Crystal record: MnZn2VF10 (P21/c)

The starting structure is that of CdMnF5 (P21/c), with the Mn on one of its sites replaced by V, and Cd replaced by Zn.

Method
VASP relaxed the atoms and the lattice in PBE+U, with PBE PAW potentials (F, V_pv, Mn_pv, Zn), a 520 eV cutoff, Gaussian smearing of 0.05 eV, U = 3.25 eV on V d, U = 3.9 eV on Mn d and 3×4×3 k-points along the computed cell's own vectors. r2SCAN was run once at that geometry, with no U, from the same starting spins. The spins are collinear and spin–orbit coupling is left out, so no moment has an orbital part. An atom's moment is the part within a sphere round it, so the atoms' moments needn't add up to the cell's. In a test, such moments on V to Ni lay typically 0.2 to 0.4 μB from measured ordered moments. In a test, a search of spin orders like the one below ended with antiparallel spins for three in four known antiferromagnets, and with parallel ones for seven in eight ferromagnets.

Computing times, on virtual CPUs of a shared Intel Xeon server
Method | k-points | Work | Runs | Total CPU time
PBE+U (VASP) | 3×4×3 | 1 cell of 28 atoms, relaxed | 7 | 25 h
r2SCAN (VASP) | 3×4×3 | 1 cell of 28 atoms, fixed geometry | 1 | 15 h
A total includes any relaxation, mostly from another method's geometry, and further runs for band edges, spin states, other properties or references, whose cells and meshes can differ.

The PBE+U formation energy is against the pure elements, each relaxed by the same method but with no U on V or Mn. It includes the fitted corrections of Wang et al. (2021) that the Materials Project uses: −0.462 eV for each F, −1.700 eV for each V and −1.668 eV for each Mn. In a test on known compounds, such values lay typically 0.05 eV per atom from measured enthalpies, and over 0.18 in one case of ten. It doesn't show whether the crystal is stable against other compounds.

Structure
The crystal is monoclinic (P21/c). Its 28-atom cell in extended XYZ format, in Å:
28
Lattice="7.8683 0 0.0359 0 6.1476 0 -3.8362 0 7.7203" pbc="T T T"
F 0.415 4.31 0.201
F -1.503 4.912 4.061
F 3.908 3.896 3.887
F 5.826 5.326 0.027
F -0.488 4.307 7.525
F 3.617 1.838 7.555
F 1.43 4.915 3.665
F -0.131 0.223 1.857
F 1.945 3.305 5.798
F 4.163 5.924 5.899
F 2.602 1.233 4.091
F 0.124 2.252 3.869
F -2.049 2.85 5.717
F 6.081 3.297 2.039
F 2.087 2.843 1.958
F 5.535 1.236 3.695
F -1.794 0.822 7.73
F 3.863 5.916 1.938
F 4.52 1.841 0.231
F 0.169 0.231 5.818
V 3.934 0 0.018
V 2.016 3.074 3.878
Mn -1.918 3.074 3.86
Mn 0 0 0
Zn 5.943 3.246 0.04
Zn 0.007 0.172 3.856
Zn 4.025 5.975 3.9
Zn -1.911 2.902 7.716

Spin moments in μB, in the same order of atoms:
PBE+U: −0.01 −0.01 0.03 0.03 0.00 −0.01 0.00 0.00 0.00 0.00 0.00 0.03 0.00 0.00 0.00 −0.01 0.03 0.00 0.00 0.00 1.90 1.90 3.85 3.85 0.00 0.00 0.00 0.00
r2SCAN: 0.01 0.01 0.04 0.04 0.00 0.01 0.00 0.02 0.00 0.02 0.00 0.04 0.02 0.02 0.00 0.01 0.04 0.00 0.00 0.00 1.83 1.83 3.82 3.82 0.00 0.00 0.00 0.00

Results
Net spin moment of the 28-atom cell: PBE+U gives 12.00 μB, r2SCAN gives 12.00 μB
Formation energy: PBE+U gives −2.804 eV/atom
Volume: PBE+U gives 13.37 Å³ per atom

In PBE+U the state given has parallel spins, and a gap at the computed k-points. Its spins started with sizes of 3 μB on V and 5 μB on Mn. The crystal was first relaxed from a start with parallel spins, and two other patterns of signs were then tried at that geometry. The first state is the one given. The nearest other had antiparallel spins that cancel, and lay within 1 meV per atom of Mn or V of it, above or below. So small a difference leaves the true order open. The relaxation kept the symmetry of the atoms and their starting spins. Any distortions of under 0.02 Å were then averaged out.